Relaxed structures: PbZrNAs

Hydrostatic pressure was applied to PbZrNAs. The atoms and the lattice relaxed at each pressure.

PbZrNAs (P3m1), unstable to distortion according to a learned potential, relaxed in rev-vdW-DF2 (VASP):
{"group": "P3m1", "cell": {"a": 3.466, "c": 8.596}, "sites": [["As", "1b", "1/3", "2/3", 0.7894], ["N", "1a", 0, 0, 0.4192], ["Pb", "1a", 0, 0, 0.0736], ["Zr", "1b", "1/3", "2/3", 0.4778]]}

PbZrNAs (P3m1), at 1 GPa, relaxed in rev-vdW-DF2 (VASP):
{"group": "P3m1", "cell": {"a": 3.451, "c": 8.541}, "sites": [["As", "1b", "1/3", "2/3", 0.7898], ["N", "1a", 0, 0, 0.4165], ["Pb", "1a", 0, 0, 0.0765], ["Zr", "1b", "1/3", "2/3", 0.4772]]}

PbZrNAs (P3m1), at 2 GPa, relaxed in rev-vdW-DF2 (VASP):
{"group": "P3m1", "cell": {"a": 3.436, "c": 8.496}, "sites": [["As", "1b", "1/3", "2/3", 0.7902], ["N", "1a", 0, 0, 0.4143], ["Pb", "1a", 0, 0, 0.0785], ["Zr", "1b", "1/3", "2/3", 0.477]]}

PbZrNAs (P3m1), at 4 GPa, relaxed in rev-vdW-DF2 (VASP):
{"group": "P3m1", "cell": {"a": 3.408, "c": 8.426}, "sites": [["As", "1b", "1/3", "2/3", 0.7909], ["N", "1a", 0, 0, 0.4107], ["Pb", "1a", 0, 0, 0.0813], ["Zr", "1b", "1/3", "2/3", 0.477]]}
